LaLiGa3 (I-4m2)

LaLiGa3 was modelled from LaCuGa3 (I-4m2) by replacing Cu by Li.

VASP relaxed the cell in LDA, with PBE PAW potentials (Li_sv, Ga_d, La), a 520 eV cutoff, Gaussian smearing of 0.1 eV. A copy was also relaxed with the machine-learned potential PET-MAD-S 1.6.

Computing times, on virtual CPUs of a shared server
Method | k-points | One run
LDA (VASP) | 9×9×9 | 95 s on 1 CPU
PET-MAD-S 1.6 | n/a | under 1 s on 1 CPU
One run is the wall time to compute the 5-atom cell from scratch, at fixed geometry with those k-points, plus any analysis of its bands, orbitals and charges, which differs between methods.

The density of states is a broadened average over interpolated bands, and can be 20% or more from the value at the Fermi level itself.

data_LaLiGa3
_symmetry_space_group_name_H-M 'I-4m2'
_symmetry_Int_Tables_number 119
_cell_length_a 4.207
_cell_length_b 4.207
_cell_length_c 10.599
_cell_angle_alpha 90
_cell_angle_beta 90
_cell_angle_gamma 90
loop_
_atom_site_label
_atom_site_fract_x
_atom_site_fract_y
_atom_site_fract_z
Li1 0 0.5 0.25
Ga1 0 0 0.3839
Ga2 0.5 0 0.25
La1 0 0 0

Method | Formation energy (eV/atom) | Volume per atom (Å³) | Bulk modulus (GPa) | Density of states at E_F (states/eV per atom)
LDA | −0.593 | 18.76 | n/a | 0.30
PET-MAD-S 1.6 | −0.633 | 19.80 | 63 | n/a

It has no band gap in LDA, and the states at the Fermi level are mainly Ga p and La d.

At 0 K, PET-MAD-S 1.6 finds no imaginary vibration in a supercell of 40 atoms.